Relaxed structures: Tl2Ge2Cl3Br3

Hydrostatic pressure was applied to Tl2Ge2Cl3Br3. The atoms and the lattice relaxed at each pressure.

Tl2Ge2Cl3Br3 (P-4m2), at 0.5 GPa, relaxed in PBEsol (VASP):
{"group": "P-4m2", "cell": {"a": 5.23, "c": 10.466}, "sites": [["Br", "1c", 0.5, 0.5, 0.5], ["Br", "2g", 0, 0.5, 0.2422], ["Cl", "1b", 0.5, 0.5, 0], ["Cl", "2g", 0, 0.5, 0.7612], ["Ge", "2f", 0.5, 0.5, 0.2412], ["Tl", "1a", 0, 0, 0], ["Tl", "1d", 0, 0, 0.5]]}

Tl2Ge2Cl3Br3 (P-4m2), at 1 GPa, relaxed in PBEsol (VASP):
{"group": "P-4m2", "cell": {"a": 5.205, "c": 10.414}, "sites": [["Br", "1c", 0.5, 0.5, 0.5], ["Br", "2g", 0, 0.5, 0.2424], ["Cl", "1b", 0.5, 0.5, 0], ["Cl", "2g", 0, 0.5, 0.7608], ["Ge", "2f", 0.5, 0.5, 0.2413], ["Tl", "1a", 0, 0, 0], ["Tl", "1d", 0, 0, 0.5]]}

Tl2Ge2Cl3Br3 (P-4m2), at 1.5 GPa, relaxed in PBEsol (VASP):
{"group": "P-4m2", "cell": {"a": 5.18, "c": 10.364}, "sites": [["Br", "1c", 0.5, 0.5, 0.5], ["Br", "2g", 0, 0.5, 0.2426], ["Cl", "1b", 0.5, 0.5, 0], ["Cl", "2g", 0, 0.5, 0.7605], ["Ge", "2f", 0.5, 0.5, 0.2415], ["Tl", "1a", 0, 0, 0], ["Tl", "1d", 0, 0, 0.5]]}
